Relaxed structures: MoVS2Se2

In MoVS2Se2, every Mo atom was replaced by Ti or W. Each began in the structure of MoVS2Se2, and the atoms and the lattice relaxed within its symmetry.

MoVS2Se2 (P3m1), spin-polarized, relaxed in PBE+D3(BJ) (VASP):
{"group": "P3m1", "cell": {"a": 3.214, "c": 24.281}, "sites": [["Mo", "1a", 0, 0, 0.6257], ["Mo", "1c", "2/3", "1/3", 0.878], ["S", "1a", 0, 0, 0.3045], ["S", "1a", 0, 0, 0.8153], ["S", "1c", "2/3", "1/3", 0.0676], ["S", "1c", "2/3", "1/3", 0.1878], ["Se", "1a", 0, 0, 0.4309], ["Se", "1a", 0, 0, 0.9486], ["Se", "1c", "2/3", "1/3", 0.5557], ["Se", "1c", "2/3", "1/3", 0.6956], ["V", "1a", 0, 0, 0.1279], ["V", "1c", "2/3", "1/3", 0.3625]]}

TiVS2Se2 (P3m1), spin-polarized, relaxed in PBE+D3(BJ) (VASP):
{"group": "P3m1", "cell": {"a": 3.295, "c": 23.904}, "sites": [["S", "1a", 0, 0, 0.305], ["S", "1a", 0, 0, 0.8161], ["S", "1c", "2/3", "1/3", 0.0679], ["S", "1c", "2/3", "1/3", 0.1882], ["Se", "1a", 0, 0, 0.4315], ["Se", "1a", 0, 0, 0.9479], ["Se", "1c", "2/3", "1/3", 0.5558], ["Se", "1c", "2/3", "1/3", 0.6945], ["Ti", "1a", 0, 0, 0.6253], ["Ti", "1c", "2/3", "1/3", 0.8767], ["V", "1a", 0, 0, 0.128], ["V", "1c", "2/3", "1/3", 0.363]]}

WVS2Se2 (P3m1), spin-polarized, relaxed in PBE+D3(BJ) (VASP):
{"group": "P3m1", "cell": {"a": 3.216, "c": 24.344}, "sites": [["S", "1a", 0, 0, 0.3043], ["S", "1a", 0, 0, 0.8155], ["S", "1c", "2/3", "1/3", 0.0683], ["S", "1c", "2/3", "1/3", 0.1881], ["Se", "1a", 0, 0, 0.4303], ["Se", "1a", 0, 0, 0.9494], ["Se", "1c", "2/3", "1/3", 0.5547], ["Se", "1c", "2/3", "1/3", 0.6952], ["V", "1a", 0, 0, 0.1283], ["V", "1c", "2/3", "1/3", 0.3622], ["W", "1a", 0, 0, 0.625], ["W", "1c", "2/3", "1/3", 0.8786]]}
